Trigonal PdIr2Si2 from first principles

This crystal was modelled from RuIr2Si2 (P-3m1) by replacing Ru by Pd.

How was it computed?
Our DFT code relaxed the cell in r2SCAN, with our DFT code's soft PAW datasets, plane waves to 500 eV, Gaussian smearing of 0.1 eV. A copy was also relaxed with the hybrid HSE06 (our DFT code).

Computing times, on virtual CPUs of a shared AMD EPYC server
Method | k-points | One run
r2SCAN (our DFT code) | 10×10×7 | 32 s on 1 CPU
OFR2 (VASP) | 10×10×7 | not given
r2SCAN+rVV10 (VASP) | 10×10×7 | not given
HSE06 (our DFT code) | 8×8×6 | 78 s on 2 CPUs
One run is the wall time to compute the 5-atom cell from scratch, at fixed geometry with those k-points, plus any analysis of its bands, orbitals and charges, which differs between methods.

The plasma energy is the unscreened one, from the bands' slopes on the Fermi surface, which was sampled on a fine grid of its own, and not on the k-mesh. It is not the plasmon's energy, which is shifted by transitions between bands. Among metals that have been measured, Drude fits to optical data mostly come within 10% of such values for simple and noble metals. They are up to about 40% lower for transition metals and their compounds, and lower still for strongly correlated ones. The mean over directions is a root mean square. Spin-orbit coupling can matter with Ir: in tests on metals with 5d elements, it lowered the plasma energy by 5% typically and 17% at most. The product ρλ of resistivity and mean free path follows from the Fermi surface alone, which was sampled on a fine grid of its own, and not on the k-mesh. It assumes one mean free path λ for all electrons, and gives neither ρ nor λ by itself. The smaller it is, the less resistivity a thin film's or wire's surfaces add. As a guide to real films it is rough: among metals that have been measured, fits to resistivity against thickness match it for some, and are larger for most, at times tenfold. The mean over directions is a harmonic one. Spin-orbit coupling can matter with Ir: in tests on W and Pt, it raised ρλ by 10 to 25%. HSE06 tends to make a metal's bands too wide and its moments too large, so a GGA is often nearer to measurement.

What does the calculation predict?
Property | r2SCAN | HSE06
Formation energy (eV/atom) | −0.574 | −0.688
Volume per atom (Å³) | 14.45 | 14.28
Drude plasma energy (mean over directions), in eV | 5.17 | n/a
Resistivity times mean free path, ρλ (mean over directions), in 10⁻¹⁶ Ω m² | 12.01 | n/a

It has no band gap in r2SCAN. It has none in HSE06 either.

What is known of its stability?
At 0 K, PBEsol in our DFT code finds almost no stiffness against one strain, though HSE06 finds no imaginary vibration at the zone centre.

Where are the atoms?
data_PdIr2Si2
_symmetry_space_group_name_H-M 'P-3m1'
_symmetry_Int_Tables_number 164
_cell_length_a 4.03
_cell_length_b 4.03
_cell_length_c 5.134
_cell_angle_alpha 90
_cell_angle_beta 90
_cell_angle_gamma 120
loop_
_atom_site_label
_atom_site_fract_x
_atom_site_fract_y
_atom_site_fract_z
Si1 0.6667 0.3333 0.2123
Pd1 0 0 0
Ir1 0.3333 0.6667 0.3182